Computed properties of ScAu2Sb (I4/mmm)

The starting structure is a calculated one from the Alexandria database (agm003171485).

r2SCAN: meta-GGA DFT (our DFT code), gave the structure
PBEsol: plane-wave DFT (our DFT code), relaxed for itself

Computing times, on virtual CPUs of a shared AMD EPYC server
Method | k-points | One run
r2SCAN (our DFT code) | 11×11×11 | 33 s on 1 CPU
PBEsol (our DFT code) | 11×11×11 | 24 s on 1 CPU
mBEEF (VASP) | 11×11×11 | not given
r2SCAN+SOC (our DFT code) | 11×11×11 | 62 s on 1 CPU
HISS (our DFT code) | 9×9×9 | 34 s on 6 CPUs
HSE06 (our DFT code) | 9×9×9 | 41 s on 6 CPUs
One run is the wall time to compute the 4-atom cell from scratch, at fixed geometry with those k-points, plus any analysis of its bands, orbitals and charges, which differs between methods.

The plasma energy is the unscreened one, from the bands' slopes on the Fermi surface, which was sampled on a fine grid of its own, and not on the k-mesh. It is not the plasmon's energy, which is shifted by transitions between bands. Among metals that have been measured, Drude fits to optical data mostly come within 10% of such values for simple and noble metals. They are up to about 40% lower for transition metals and their compounds, and lower still for strongly correlated ones. The mean over directions is a root mean square. Spin-orbit coupling can matter with Au: in tests on metals with 5d elements, it lowered the plasma energy by 5% typically and 17% at most. The resistivity is only the part that phonons cause in a perfect, ordered crystal, by the Boltzmann equation with harmonic phonons and no thermal expansion. In tests, half of 74 compounds measured 1.1 to 2 times r2SCAN's value, or 1.2 to 2.1 times PBEsol's, in part from their defects. A quarter measured more, carbides often several times as much, and a few about a third less than was computed. Spin-orbit coupling is left out, and can matter with Au: in tests with Ta, W, Re, Ir and Pt, leaving it out put the resistivity 4 to 36% low. The mean over directions is the inverse of the mean conductivity, and is near a polycrystal's value.

The crystal is tetragonal (I4/mmm). Its primitive cell in extended XYZ format, in Å:
4
Lattice="-2.1154 2.1154 4.4503 2.1154 -2.1154 4.4503 2.1154 2.1154 -4.4503" pbc="T T T"
Sc 0 0 0
Sb 0 0 4.45
Au 0 2.115 2.225
Au 2.115 0 2.225

Property | r2SCAN | PBEsol
Formation energy (eV/atom) | −0.538 | −0.552
Volume per atom (Å³) | 19.92 | 19.31
Resistivity from phonons at 300 K (mean over directions), in μΩ cm | 29.2 | 21.6
Drude plasma energy (mean over directions), in eV | 5.99 | 5.86

It has no band gap in r2SCAN. It has none in HISS or HSE06 either.

At 0 K, r2SCAN finds no imaginary vibration in a supercell of 256 atoms.